Relaxed structures: PdTeO3

Sheets with different numbers of (001) layers were taken from layered PdTeO3, stacked as in the bulk. Indices refer to the conventional cell of the ordered crystal (P21/m). Each sheet stands free in vacuum, and its atoms and in-plane lattice relaxed.

PdTeO3 (P21/m), relaxed in rVV10:
{"group": "P2_1/m", "cell": {"a": 3.924, "b": 6.45, "c": 6.297, "beta": 100.41}, "sites": [["O", "2e", 0.293, 0.75, 0.9423], ["O", "4f", 0.2895, 0.0283, 0.3048], ["Pd", "2a", 0, 0, 0], ["Te", "2e", 0.3722, 0.75, 0.6342]]}

A sheet of PdTeO3 (P21/m), 1 layer, relaxed in r2SCAN+rVV10:
10
Lattice="6.3766 0 0 0 3.8402 0 0 0 17.5304" pbc="T T F"
Te 1.594 1.933 6.6
O 0.173 0.761 6.902
O 3.015 0.761 6.902
O 1.594 2.658 8.4
Pd 0 0 8.765
Pd 3.188 0 8.765
O 4.782 1.183 9.13
O 3.361 3.08 10.629
O 6.204 3.08 10.629
Te 4.782 1.907 10.93

A sheet of PdTeO3 (P21/m), 1 layer, relaxed in rVV10:
10
Lattice="6.5157 0 0 0 3.8808 0 0 0 17.5304" pbc="T T F"
Te 1.629 1.953 6.563
O 0.181 0.748 6.855
O 3.077 0.748 6.855
O 1.629 2.682 8.418
Pd 0 0 8.765
Pd 3.258 0 8.765
O 4.887 1.198 9.113
O 3.438 3.132 10.676
O 6.335 3.132 10.676
Te 4.887 1.927 10.967

A sheet of PdTeO3 (P21/m), 2 layers, relaxed in r2SCAN+rVV10:
20
Lattice="6.3105 0 0 0 3.8643 0 0 0 23.7248" pbc="T T F"
Te 1.578 1.813 6.58
O 0.155 0.645 6.886
O 3 0.645 6.886
O 1.578 2.548 8.372
Pd 3.166 3.74 8.745
Pd 6.3 3.74 8.745
O 4.733 1.079 9.131
O 3.323 2.954 10.598
O 6.143 2.954 10.598
Te 4.733 1.753 10.975
Te 1.578 3.233 12.75
O 0.168 2.032 13.126
O 2.988 2.032 13.126
O 1.578 0.042 14.594
Pd 0.011 1.245 14.979
Pd 3.145 1.245 14.979
O 4.733 2.438 15.352
O 3.31 0.476 16.839
O 6.156 0.476 16.839
Te 4.733 3.172 17.145

A sheet of PdTeO3 (P21/m), 2 layers, relaxed in rVV10:
20
Lattice="6.4809 0 0 0 3.9049 0 0 0 23.7248" pbc="T T F"
Te 1.62 1.968 6.567
O 0.17 0.767 6.857
O 3.07 0.767 6.857
O 1.62 2.707 8.414
Pd 3.254 0.004 8.759
Pd 6.467 0.004 8.759
O 4.861 1.216 9.12
O 3.432 3.132 10.654
O 6.289 3.132 10.654
Te 4.861 1.872 11.032
Te 1.62 3.166 12.692
O 0.192 1.906 13.07
O 3.049 1.906 13.07
O 1.62 3.822 14.605
Pd 0.014 1.129 14.966
Pd 3.227 1.129 14.966
O 4.861 2.331 15.311
O 3.411 0.366 16.868
O 6.311 0.366 16.868
Te 4.861 3.07 17.157
